Relaxed structures: NaCr2S4

Films of NaCr2S4 with (110) faces were cut to different thicknesses. Each has the bulk's composition, and bare surfaces. Indices refer to the conventional cell of the ordered crystal (P2/m). The in-plane lattice was held at the bulk's, and all atoms relaxed.

NaCr2S4 (P2/m), spin-polarized, relaxed in PBE:
{"group": "P2/m", "cell": {"a": 5.891, "b": 3.464, "c": 6.894, "beta": 90.48}, "sites": [["Cr", "1a", 0, 0, 0], ["Cr", "1e", 0.5, 0.5, 0], ["Na", "1c", 0, 0, 0.5], ["S", "2m", 0.3376, 0, 0.1916], ["S", "2n", 0.1627, 0.5, 0.8062]]}

The (110) surface of NaCr2S4 (P2/m), 6.0 Å film, spin-polarized, relaxed in PBE:
14
Lattice="6.894 -0.0005 0 -0.0486 6.834 0 0 0 18.0017" pbc="T T F"
S 1.351 0.097 6.58
S 1.516 3.444 6.729
Na 3.605 1.619 7.187
Cr 0.385 5.18 7.675
Cr 0.405 1.773 7.818
S 5.615 3.473 8.1
S 5.671 0.033 8.236
S 1.222 5.234 9.765
S 1.279 1.794 9.902
Cr 6.489 3.493 10.184
Cr 6.509 0.087 10.326
Na 3.288 3.648 10.815
S 5.377 1.823 11.273
S 5.542 5.17 11.422

The (110) surface of NaCr2S4 (P2/m), 9.0 Å film, spin-polarized, relaxed in PBE:
21
Lattice="6.894 -0.0005 0 -0.0486 6.834 0 0 0 20.9877" pbc="T T F"
S 1.266 0.1 6.49
S 1.322 3.463 6.544
Na 3.555 1.602 7.301
Cr 0.283 5.191 7.613
Cr 0.357 1.783 7.701
S 5.711 0.073 8.406
S 5.651 3.458 8.399
S 1.458 1.786 9.647
S 1.384 5.236 9.589
Cr 0.024 0.094 10.494
Cr 0 3.511 10.494
Na 3.447 3.511 10.494
S 5.436 5.236 11.34
S 5.51 1.786 11.399
S 1.231 0.116 12.582
S 1.243 3.564 12.589
Cr 6.537 5.239 13.287
Cr 6.611 1.832 13.375
Na 3.339 5.42 13.687
S 5.572 3.559 14.444
S 5.676 0.089 14.498

The (110) surface of NaCr2S4 (P2/m), 11.9 Å film, spin-polarized, relaxed in PBE:
28
Lattice="6.894 -0.0005 0 -0.0486 6.834 0 0 0 23.9736" pbc="T T F"
S 1.269 0.135 6.521
S 1.314 3.435 6.565
Na 3.594 1.626 7.242
Cr 0.287 5.199 7.617
Cr 0.412 1.785 7.806
S 5.726 0.096 8.406
S 5.674 3.446 8.38
S 1.439 5.245 9.561
S 1.574 1.787 9.669
Na 3.597 3.568 10.441
Cr 0.065 0.11 10.474
Cr 0.055 3.516 10.458
S 5.633 1.812 11.453
S 5.615 5.225 11.459
S 1.309 0.132 12.521
S 1.279 3.553 12.515
Cr 6.877 1.834 13.5
Na 3.296 5.211 13.533
Cr 6.838 5.262 13.516
S 5.368 0.157 14.305
S 5.455 3.534 14.412
S 1.216 1.849 15.568
S 1.22 5.332 15.593
Cr 6.53 0.159 16.168
Cr 6.606 3.579 16.357
Na 3.348 0.318 16.732
S 5.58 5.343 17.408
S 5.673 1.809 17.453

The (110) surface of NaCr2S4 (P2/m), 14.9 Å film, spin-polarized, relaxed in PBE:
35
Lattice="6.894 -0.0005 0 -0.0486 6.834 0 0 0 26.9596" pbc="T T F"
S 1.16 0.125 6.49
S 1.197 3.45 6.534
Na 3.502 1.622 7.255
Cr 0.229 5.205 7.647
Cr 0.319 1.787 7.778
S 5.656 0.095 8.41
S 5.609 3.457 8.384
S 1.426 5.247 9.53
S 1.528 1.792 9.608
Cr 0.033 3.52 10.445
Cr 0.045 0.111 10.459
Na 3.568 3.512 10.519
S 5.634 1.81 11.459
S 5.604 5.227 11.453
S 1.34 3.562 12.45
S 1.343 0.146 12.46
Cr 0.024 1.85 13.48
Cr 0 5.267 13.48
Na 3.447 5.267 13.48
S 5.602 0.138 14.51
S 5.599 3.554 14.5
S 1.308 1.89 15.501
S 1.29 5.307 15.507
Na 3.374 0.188 16.441
Cr 0.015 0.181 16.515
Cr 0.003 3.589 16.5
S 5.414 1.908 17.352
S 5.467 5.287 17.429
S 1.286 3.605 18.55
S 1.333 0.243 18.575
Cr 6.623 1.913 19.182
Cr 6.664 5.329 19.312
Na 3.439 2.078 19.705
S 5.745 0.249 20.426
S 5.782 3.575 20.47
